Computed properties of BaSnS3 (Cmcm)

BaSnS3 was built from SrSnS3 (Cmcm) by replacing Sr by Ba.

Structure relaxed by r2SCAN in our DFT code. Relaxed separately: the hybrid HSE06 (our DFT code) and PBEsol (our DFT code).

Computing times, on virtual CPUs of a shared AMD EPYC server
Method | k-points | One run
r2SCAN (our DFT code) | 7×7×3 | 82 s on 1 CPU
PBEsol (our DFT code) | 7×7×3 | 41 s on 1 CPU
r2SCAN+SOC (our DFT code) | 7×7×3 | 55 s on 2 CPUs
HLE17 (VASP) | 7×7×3 | not given
HSE06 (our DFT code) | 4×4×2 | 79 s on 1 CPU
HSE12+SOC (our DFT code) | 4×4×2 | 3 min on 4 CPUs
One run is the wall time to compute the 10-atom cell from scratch, at fixed geometry with those k-points, plus any analysis of its bands, orbitals and charges, which differs between methods. Semilocal runs correct the energies, forces and stresses of HSE06 (our DFT code) and HSE12+SOC (our DFT code) for a coarse k-mesh, and a single run's time leaves them out.

The formation energy's elemental references include the S8 molecule. The HSE06 k-mesh is coarse, which can put its gap about 0.05 eV off.

data_BaSnS3
_symmetry_space_group_name_H-M 'Cmcm'
_symmetry_Int_Tables_number 63
_cell_length_a 3.885
_cell_length_b 13.131
_cell_length_c 9.734
_cell_angle_alpha 90
_cell_angle_beta 90
_cell_angle_gamma 90
loop_
_atom_site_label
_atom_site_fract_x
_atom_site_fract_y
_atom_site_fract_z
S1 0 0.063 0.25
S2 0 0.3695 0.0401
Ba1 0 0.2499 0.75
Sn1 0 0 0

Ba has 8 S at 3.13 to 3.23 Å; Sn has 6 S at 2.57 to 2.62 Å.

Band gap (eV): r2SCAN gives 0.36, HSE06 gives 0.92, PBEsol gives 0.00
Formation energy (eV/atom): r2SCAN gives −1.273, HSE06 gives −1.153, PBEsol gives −1.128
Volume per atom (Å³): r2SCAN gives 24.83, HSE06 gives 24.62, PBEsol gives 23.96
Harmonic-mean electron mass (m_e): r2SCAN gives 0.186, HSE06 gives 0.203
Harmonic-mean hole mass (m_e): r2SCAN gives 0.59, HSE06 gives 0.64
Highest TO phonon at Γ (cm⁻¹): PBEsol gives 311

In r2SCAN the valence edge is mainly S p; the conduction edge is mainly S p and Sn s. The hybrid HSE12+SOC in our DFT code disagrees on the band gap, giving 1.23 eV.

A sample of this composition has been made, with a cell that fits Pnma (quoted by Wang et al., 2025).

At 0 K, PBEsol finds it unstable against strain.